Relaxed structures: AgHgAsS3

In AgHgAsS3, every As atom was replaced by P, Sb or Bi. Each began in the structure of AgHgAsS3, and the atoms and the lattice relaxed within its symmetry.

AgHgAsS3 (Cc), relaxed in LDA (CP2K):
{"group": "Cc", "cell": {"a": 6.619, "b": 11.085, "c": 7.508, "beta": 116.1}, "sites": [["Ag", "4a", 0.4978, 0.2292, 0.7544], ["As", "4a", 0.0149, 0.4002, 0.7758], ["Hg", "4a", 0.0103, 0.0672, 0.7911], ["S", "4a", 0.2505, 0.2445, 0.9281], ["S", "4a", 0.259, 0.4545, 0.4811], ["S", "4a", 0.2946, 0.1218, 0.4371]]}

AgHgPS3 (Cc), relaxed in PBEsol (VASP):
{"group": "Cc", "cell": {"a": 6.454, "b": 11.117, "c": 7.614, "beta": 112.72}, "sites": [["Ag", "4a", 0.4936, 0.4648, 0.7481], ["Hg", "4a", 0.471, 0.1885, 0.2066], ["P", "4a", 0.4753, 0.1401, 0.7036], ["S", "4a", 0.0294, 0.2207, 0.0305], ["S", "4a", 0.0717, 0.4944, 0.5716], ["S", "4a", 0.1184, 0.1202, 0.572]]}

AgHgPS3 (Cc), relaxed in LDA (CP2K):
{"group": "Cc", "cell": {"a": 6.39, "b": 11.047, "c": 7.489, "beta": 113.22}, "sites": [["Ag", "4a", 0.0087, 0.0359, 0.7529], ["Hg", "4a", 0.0295, 0.3124, 0.2964], ["P", "4a", 0.0201, 0.3586, 0.7922], ["S", "4a", 0.3815, 0.3782, 0.925], ["S", "4a", 0.4298, 0.0039, 0.9319], ["S", "4a", 0.4711, 0.2821, 0.4692]]}

AgHgSbS3 (Cc), relaxed in PBEsol (VASP):
{"group": "Cc", "cell": {"a": 6.893, "b": 11.4, "c": 7.508, "beta": 115.04}, "sites": [["Ag", "4a", 0.499, 0.244, 0.7511], ["Hg", "4a", 0.0064, 0.0753, 0.7719], ["S", "4a", 0.2467, 0.2391, 0.9236], ["S", "4a", 0.2777, 0.4463, 0.5024], ["S", "4a", 0.2908, 0.1219, 0.455], ["Sb", "4a", 0.0064, 0.41, 0.7635]]}

AgHgSbS3 (Cc), relaxed in LDA (CP2K):
{"group": "Cc", "cell": {"a": 6.833, "b": 11.311, "c": 7.365, "beta": 114.57}, "sites": [["Ag", "4a", 0.0012, 0.2447, 0.2476], ["Hg", "4a", 0.4928, 0.0755, 0.2317], ["S", "4a", 0.2117, 0.1192, 0.5427], ["S", "4a", 0.2205, 0.4418, 0.498], ["S", "4a", 0.2534, 0.2395, 0.0735], ["Sb", "4a", 0.4935, 0.4119, 0.239]]}

AgHgBiS3 (Cc), relaxed in PBEsol (VASP):
{"group": "Cc", "cell": {"a": 7.051, "b": 11.551, "c": 7.302, "beta": 114.79}, "sites": [["Ag", "4a", 0.4984, 0.247, 0.7403], ["Bi", "4a", 0.4986, 0.4194, 0.2548], ["Hg", "4a", 0.4949, 0.0804, 0.2532], ["S", "4a", 0.2047, 0.1161, 0.527], ["S", "4a", 0.218, 0.4364, 0.4822], ["S", "4a", 0.2583, 0.2336, 0.0749]]}

AgHgBiS3 (Cc), relaxed in LDA (CP2K):
{"group": "Cc", "cell": {"a": 6.943, "b": 11.48, "c": 7.226, "beta": 114.11}, "sites": [["Ag", "4a", 0.4994, 0.2483, 0.7434], ["Bi", "4a", 0.4976, 0.4195, 0.2534], ["Hg", "4a", 0.4933, 0.0795, 0.2516], ["S", "4a", 0.2111, 0.1157, 0.5274], ["S", "4a", 0.2138, 0.4347, 0.4846], ["S", "4a", 0.2578, 0.2341, 0.0721]]}

AgHgSbS3 (Cc), held on the lattice of AgHgAsS3, relaxed in r2SCAN (VASP):
{"group": "Cc", "cell": {"a": 6.698, "b": 11.344, "c": 7.845, "beta": 113.98}, "sites": [["Ag", "4a", 0.4933, 0.4884, 0.239], ["Hg", "4a", 0.0161, 0.3253, 0.2718], ["S", "4a", 0.416, 0.3739, 0.9508], ["S", "4a", 0.4206, 0.0106, 0.9227], ["S", "4a", 0.4713, 0.2998, 0.5042], ["Sb", "4a", 0.0234, 0.3413, 0.7791]]}

AgHgSbS3 (Cc), held on the lattice of AgHgAsS3, relaxed in PBEsol (VASP):
{"group": "Cc", "cell": {"a": 6.666, "b": 11.204, "c": 7.628, "beta": 115.13}, "sites": [["Ag", "4a", 0.4994, 0.4886, 0.2452], ["Hg", "4a", 0.022, 0.3257, 0.2756], ["S", "4a", 0.4139, 0.3706, 0.9512], ["S", "4a", 0.4217, 0.0079, 0.9277], ["S", "4a", 0.4728, 0.3081, 0.5037], ["Sb", "4a", 0.0109, 0.3376, 0.7643]]}

AgHgSbS3 (Cc), held on the lattice of AgHgAsS3, relaxed in LDA (CP2K):
{"group": "Cc", "cell": {"a": 6.62, "b": 11.086, "c": 7.508, "beta": 116.1}, "sites": [["Ag", "4a", 0.4959, 0.2394, 0.7481], ["Hg", "4a", 0.0035, 0.0775, 0.7709], ["S", "4a", 0.2563, 0.2434, 0.9324], ["S", "4a", 0.2822, 0.4364, 0.5035], ["S", "4a", 0.2855, 0.1172, 0.4527], ["Sb", "4a", 0.0035, 0.4151, 0.7599]]}
